Relaxed structures: MgNi5

In MgNi5, every Ni atom was replaced by Cu or Pt. Each began in the structure of MgNi5, and the atoms and the lattice relaxed within its symmetry.

MgNi5 (Cmmm), spin-polarized, relaxed in HSE06 (doubtful):
{"group": "Cmmm", "cell": {"a": 3.499, "b": 11.038, "c": 3.696}, "sites": [["Mg", "2a", 0, 0, 0], ["Ni", "2c", 0, 0.5, 0.5], ["Ni", "4i", 0, 0.3273, 0], ["Ni", "4j", 0, 0.169, 0.5]]}

MgCu5 (Cmmm), relaxed in PBEsol:
{"group": "Cmmm", "cell": {"a": 3.676, "b": 10.873, "c": 3.686}, "sites": [["Cu", "2c", 0, 0.5, 0.5], ["Cu", "4i", 0, 0.3286, 0], ["Cu", "4j", 0, 0.1723, 0.5], ["Mg", "2a", 0, 0, 0]]}

MgCu5 (Cmmm), relaxed in HSE06:
{"group": "Cmmm", "cell": {"a": 3.746, "b": 11.197, "c": 3.711}, "sites": [["Cu", "2c", 0, 0.5, 0.5], ["Cu", "4i", 0, 0.3294, 0], ["Cu", "4j", 0, 0.1722, 0.5], ["Mg", "2a", 0, 0, 0]]}

MgPt5 (Cmmm), relaxed in PBEsol:
{"group": "Cmmm", "cell": {"a": 3.916, "b": 11.841, "c": 3.874}, "sites": [["Mg", "2a", 0, 0, 0], ["Pt", "2c", 0, 0.5, 0.5], ["Pt", "4i", 0, 0.3379, 0], ["Pt", "4j", 0, 0.1687, 0.5]]}

MgPt5 (Cmmm), relaxed in HSE06:
{"group": "Cmmm", "cell": {"a": 3.93, "b": 11.869, "c": 3.875}, "sites": [["Mg", "2a", 0, 0, 0], ["Pt", "2c", 0, 0.5, 0.5], ["Pt", "4i", 0, 0.3391, 0], ["Pt", "4j", 0, 0.1684, 0.5]]}

MgCu5 (Cmmm), held on the lattice of MgNi5, relaxed in r2SCAN:
{"group": "Cmmm", "cell": {"a": 3.564, "b": 10.752, "c": 3.548}, "sites": [["Cu", "2c", 0, 0.5, 0.5], ["Cu", "4i", 0, 0.3302, 0], ["Cu", "4j", 0, 0.1713, 0.5], ["Mg", "2a", 0, 0, 0]]}

MgCu5 (Cmmm), held on the lattice of MgNi5, relaxed in PBEsol:
{"group": "Cmmm", "cell": {"a": 3.558, "b": 10.683, "c": 3.53}, "sites": [["Cu", "2c", 0, 0.5, 0.5], ["Cu", "4i", 0, 0.3303, 0], ["Cu", "4j", 0, 0.1713, 0.5], ["Mg", "2a", 0, 0, 0]]}

MgCu5 (Cmmm), held on the lattice of MgNi5, relaxed in HSE06:
{"group": "Cmmm", "cell": {"a": 3.498, "b": 11.047, "c": 3.698}, "sites": [["Cu", "2c", 0, 0.5, 0.5], ["Cu", "4i", 0, 0.3297, 0], ["Cu", "4j", 0, 0.1704, 0.5], ["Mg", "2a", 0, 0, 0]]}
